Computed properties of Cu2MnHfS4 (I-42m)

This crystal was derived from Cu2MnSnS4 (I-42m) by replacing Sn by Hf.

We optimised the atoms and lattice with plane-wave PBEsol in VASP, keeping the symmetry. For comparison we relaxed it with the machine-learned potential MACE-MPA-0.

Computing times, on virtual CPUs of a shared server
Method | k-points | One run
PBEsol (VASP) | 9×9×9 | 3.1 min on 8 CPUs
MACE-MPA-0 | n/a | under 1 s on 1 CPU
One run is the wall time to compute the 8-atom cell from scratch, at fixed geometry with those k-points, plus any analysis of its bands, orbitals and charges, which differs between methods.

The formation energy's elemental references include antiferromagnetic fcc Mn and the S8 molecule. Bulk Cu2MnHfS4 was computed with parallel spins. At its relaxed geometry under PBEsol, one antiparallel start ends about 25 meV per magnetic atom lower, so the moment, gap and stability given are not the ground state's.

Property | PBEsol | MACE-MPA-0
Band gap (eV) | 0.75 | n/a
Formation energy (eV/atom) | −0.737 | −0.768
Spin moment per atom (μB) | 0.62 | n/a
Volume per atom (Å³) | 19.39 | 20.60
Bulk modulus (GPa) | n/a | 70
Harmonic-mean electron mass (m_e) | 1.603 | n/a
Harmonic-mean hole mass (m_e) | 0.58 | n/a

In PBEsol the valence edge is mainly Cu d, S p and Mn d; the conduction edge is mainly Mn d and Hf d. Local-orbital PBE in the program SIESTA disagrees on the band gap, giving 1.07 eV.

At 0 K, MACE-MPA-0 finds no imaginary vibration in a supercell of 64 atoms.

Tetragonal, I-42m (No. 121), with a = 5.405 Å, c = 10.620 Å
S 8i (0.254, 0.254, 0.3673)
Mn 2a (0, 0, 0)
Cu 4d (0, 1/2, 1/4)
Hf 2b (0, 0, 1/2)

Hf has 4 S at 2.40 Å; Mn has 4 S at 2.35 Å; Cu has 4 S at 2.28 Å.